Sr4MgSe5 (R-3m)

Sr4MgSe5 was modelled from Ca4MgSe5 (R-3m) by replacing Ca by Sr.

How was it computed?
Our DFT code relaxed the cell in r2SCAN, with our DFT code's soft PAW datasets, plane waves to 500 eV, Gaussian smearing of 0.02 eV. That geometry also served for the hybrid HSE06 (our DFT code).

Computing times, on virtual CPUs of a shared AMD EPYC server
Method | k-points | One run
r2SCAN (our DFT code) | 7×7×7 | 97 s on 1 CPU
revTPSS (VASP) | 7×7×7 | not given
mTASK (VASP) | 7×7×7 | not given
HSE12 (our DFT code) | 4×4×4 | 54 s on 4 CPUs
HSE06 (our DFT code) | 4×4×4 | 48 s on 4 CPUs
One run is the wall time to compute the 10-atom cell from scratch, at fixed geometry with those k-points, plus any analysis of its bands, orbitals and charges, which differs between methods. Semilocal runs correct the energies, forces and stresses of HSE06 (our DFT code) for a coarse k-mesh, and a single run's time leaves them out.

For the thermal conductivity, force constants were fitted to randomly displaced supercells, with k-meshes of their own, for the phonons' Boltzmann equation with three-phonon, four-phonon and isotope scattering. The crystal is perfect, ordered and at its 0 K volume, and conduction and scattering by electrons are left out. With r2SCAN or PBEsol, half of about 90 measured crystals came within a fifth and nine in ten within a factor of 2, not counting the softest and most anharmonic, for which no value is given. Heat that tunnels between modes is added, by Wigner's formula. Where vibrations are sensitive to thermal motion, as here, PBEsol has typically come out a sixth too low. A random alloy can conduct several times less than an ordered one, and tens of times less if its masses differ widely. A learned potential lacks long-range dipole forces, and is typically 10 to 25% from DFT. The HSE06 k-mesh is coarse, which can put its gap about 0.05 eV off.

What does the calculation predict?
Method | Band gap (eV) | Formation energy (eV/atom) | Volume per atom (Å³) | Mean lattice thermal conductivity at 300 K (W/(m K))
r2SCAN | 2.60 | −2.157 | 28.64 | 2.41
HSE06 | 3.02 | n/a | n/a | n/a

In r2SCAN the gap is indirect; the valence edge is mainly Se p; the conduction edge is mainly Sr d. The machine-learned potential PET-OMAD-S disagrees on the mean lattice thermal conductivity at 300 K, giving 3.46 W/(m K). PBEsol in our DFT code disagrees on the mean lattice thermal conductivity at 300 K, giving 3.42 W/(m K).

What is known of its stability?
At 0 K, r2SCAN finds no imaginary vibration at the zone centre.

Where are the atoms?
data_Sr4MgSe5
_symmetry_space_group_name_H-M 'R-3m'
_symmetry_Int_Tables_number 166
_cell_length_a 4.325
_cell_length_b 4.325
_cell_length_c 53.03
_cell_angle_alpha 90
_cell_angle_beta 90
_cell_angle_gamma 120
loop_
_atom_site_label
_atom_site_fract_x
_atom_site_fract_y
_atom_site_fract_z
Mg1 0 0 0
Sr1 0 0 0.2015
Sr2 0 0 0.3956
Se1 0 0 0.5
Se2 0 0 0.097
Se3 0 0 0.3062